Monoclinic RbNiSn3O8 from first principles

The starting structure is that of KFeSn3O8 (Cm), with Fe replaced by Ni, and K replaced by Rb.

VASP relaxed the atoms and the lattice in PBE+U, with PBE PAW potentials (O, Ni_pv, Rb_sv, Sn_d), a 520 eV cutoff, Gaussian smearing of 0.05 eV, U = 6.2 eV on Ni d and 7×7×7 k-points along the computed cell's own vectors. r2SCAN was run once at that geometry, with no U, from the same starting spins. The spins are collinear and spin–orbit coupling is left out, so no moment has an orbital part. An atom's moment is the part within a sphere round it, so the atoms' moments needn't add up to the cell's. In a test, such moments on V to Ni lay typically 0.2 to 0.4 μB from measured ordered moments. In a test, a search of spin orders like the one below ended with antiparallel spins for three in four known antiferromagnets, and with parallel ones for seven in eight ferromagnets.

Computing times, on virtual CPUs of a shared Intel Xeon server
Method | k-points | Work | Runs | Total CPU time
PBE+U (VASP) | 7×7×7 | 1 cell of 13 atoms, relaxed | 16 | 31 h
r2SCAN (VASP) | 7×7×7 | 1 cell of 13 atoms, fixed geometry | 1 | 2.8 h
A total includes any relaxation, mostly from another method's geometry, and further runs for band edges, spin states, other properties or references, whose cells and meshes can differ.

The PBE+U formation energy is against the pure elements, each relaxed by the same method but with no U on Ni. It includes the fitted corrections of Wang et al. (2021) that the Materials Project uses: −0.687 eV for each O and −2.541 eV for each Ni. In a test on known compounds, such values lay typically 0.05 eV per atom from measured enthalpies, and over 0.18 in one case of ten. It doesn't show whether the crystal is stable against other compounds.

The crystal is monoclinic, Cm (No. 8), with a = 14.952 Å, b = 3.187 Å, c = 10.403 Å, β = 133.9°. These and the sites are of the conventional cell, and the computed one has 13 atoms.

Element | Site | Position | Spin moment in PBE+U (μB) | Spin moment in r2SCAN (μB)
O | 2a | 0.8517, 0, 0.0444 | 0.03 | 0.07
O | 2a | 0.1542, 0, 0.9426 | −0.25 | −0.11
O | 2a | 0.7950, 0, 0.6510 | −0.01 | 0.00
O | 2a | 0.2058, 0, 0.3635 | 0.00 | 0.01
O | 2a | 0.4589, 0, 0.6317 | 0.02 | 0.06
O | 2a | 0.5410, 0, 0.3765 | −0.01 | 0.00
O | 2a | 0.8304, 0, 0.2840 | −0.01 | 0.00
O | 2a | 0.1564, 0, 0.7102 | −0.16 | −0.06
Ni | 2a | 0.6496, 0, 0.8152 | 1.46 | 1.05
Rb | 2a | 0.5037, 0, 0.9956 | 0.00 | 0.00
Sn | 2a | 0.3474, 0, 0.1681 | 0.00 | 0.00
Sn | 2a | 0.8421, 0, 0.4947 | 0.01 | 0.01
Sn | 2a | 0.1638, 0, 0.5225 | 0.00 | 0.00

Property | Method and value
Net spin moment of the 13-atom cell | PBE+U gives 1.00 μB, r2SCAN gives 1.00 μB
Formation energy | PBE+U gives −1.855 eV/atom
Volume | PBE+U gives 13.75 Å³ per atom

In PBE+U the state given has parallel spins, and a gap at the computed k-points. Its spins started with sizes of 3 μB on Ni. The crystal was first relaxed from a start with parallel spins, and two other patterns of signs were then tried at that geometry. The first state is the one given. The nearest other had antiparallel spins that cancel, and lay 49 meV per atom of Ni above it. An order that wasn't tried may lie lower. The relaxation kept the symmetry of the atoms and their starting spins. Any distortions of under 0.02 Å were then averaged out.